Relaxed structures: VSi2

Films of VSi2 with (0001) faces were cut to different thicknesses. Each has the bulk's composition, and bare surfaces. The in-plane lattice was held at the bulk's, and all atoms relaxed.

The (0001) surface of VSi2 (P6222), 4.2 Å film, relaxed in PBEsol (Quantum ESPRESSO):
6
Lattice="4.5214 0 0 -2.2607 3.9157 0 0 0 15.1081" pbc="T T F"
Si -0.078 1.26 6.399
Si 2.339 2.656 6.399
V 2.261 0 6.722
V 1.13 1.958 8.386
Si 3.469 0.698 8.709
Si -1.209 3.218 8.709

The (0001) surface of VSi2 (P6222), 6.3 Å film, spin-polarized, relaxed in PBEsol (Quantum ESPRESSO):
9
Lattice="4.5214 0 0 -2.2607 3.9157 0 0 0 17.2162" pbc="T T F"
Si 0.019 1.332 6.443
Si 2.241 2.584 6.443
V 2.261 0 6.577
Si 3.424 0.633 8.608
V 1.13 1.958 8.608
Si -1.164 3.282 8.608
V -1.13 1.958 10.639
Si 1.144 0.683 10.773
Si 1.117 3.233 10.773

The (0001) surface of VSi2 (P6222), 8.4 Å film, spin-polarized, relaxed in PBEsol (Quantum ESPRESSO):
12
Lattice="4.5214 0 0 -2.2607 3.9157 0 0 0 19.3243" pbc="T T F"
Si 0.025 1.333 6.449
Si 2.235 2.582 6.449
V 2.261 0 6.566
Si 3.417 0.637 8.596
V 1.13 1.958 8.629
Si -1.157 3.279 8.596
Si 1.104 0.637 10.728
V -1.13 1.958 10.696
Si 1.157 3.279 10.728
V 2.261 0 12.758
Si -0.025 1.333 12.875
Si 2.286 2.582 12.875

The (0001) surface of VSi2 (P6222), 10.5 Å film, spin-polarized, relaxed in PBEsol (Quantum ESPRESSO):
15
Lattice="4.5214 0 0 -2.2607 3.9157 0 0 0 21.4324" pbc="T T F"
Si 0.027 1.334 6.448
Si 2.234 2.582 6.448
V 2.261 0 6.566
Si 3.421 0.64 8.595
V 1.13 1.958 8.625
Si -1.16 3.275 8.595
Si 1.108 0.64 10.716
V -1.13 1.958 10.716
Si 1.153 3.276 10.716
V 2.261 0 12.807
Si -0.004 1.273 12.837
Si 2.265 2.642 12.837
V 1.13 1.958 14.867
Si 3.353 0.644 14.985
Si -1.092 3.272 14.985
